Relaxed structures: HfWN2

A uniaxial stress strained HfWN2 along [0001]. Positive strain is tensile. Indices refer to the conventional cell of the ordered crystal (P-6m2). The atoms and the rest of the lattice relaxed, so that the only stress is the imposed one.

HfWN2 (P-6m2), -0.8% uniaxial strain along [0001], relaxed in PBE (VASP):
{"group": "P-6m2", "cell": {"a": 2.972, "c": 5.707}, "sites": [["Hf", "1f", "2/3", "1/3", 0.5], ["N", "2g", 0, 0, 0.2277], ["W", "1c", "1/3", "2/3", 0]]}

HfWN2 (P-6m2), -1.6% uniaxial strain along [0001], relaxed in PBE (VASP):
{"group": "P-6m2", "cell": {"a": 2.979, "c": 5.661}, "sites": [["Hf", "1f", "2/3", "1/3", 0.5], ["N", "2g", 0, 0, 0.2289], ["W", "1c", "1/3", "2/3", 0]]}

HfWN2 (P-6m2), -2.4% uniaxial strain along [0001], relaxed in PBE (VASP):
{"group": "P-6m2", "cell": {"a": 2.986, "c": 5.615}, "sites": [["Hf", "1f", "2/3", "1/3", 0.5], ["N", "2g", 0, 0, 0.2302], ["W", "1c", "1/3", "2/3", 0]]}

HfWN2 (P-6m2), -2.4% uniaxial strain along [0001], other dimensions held, relaxed in PBE (VASP):
{"group": "P-6m2", "cell": {"a": 2.966, "c": 5.615}, "sites": [["Hf", "1f", "2/3", "1/3", 0.5], ["N", "2g", 0, 0, 0.2301], ["W", "1c", "1/3", "2/3", 0]]}
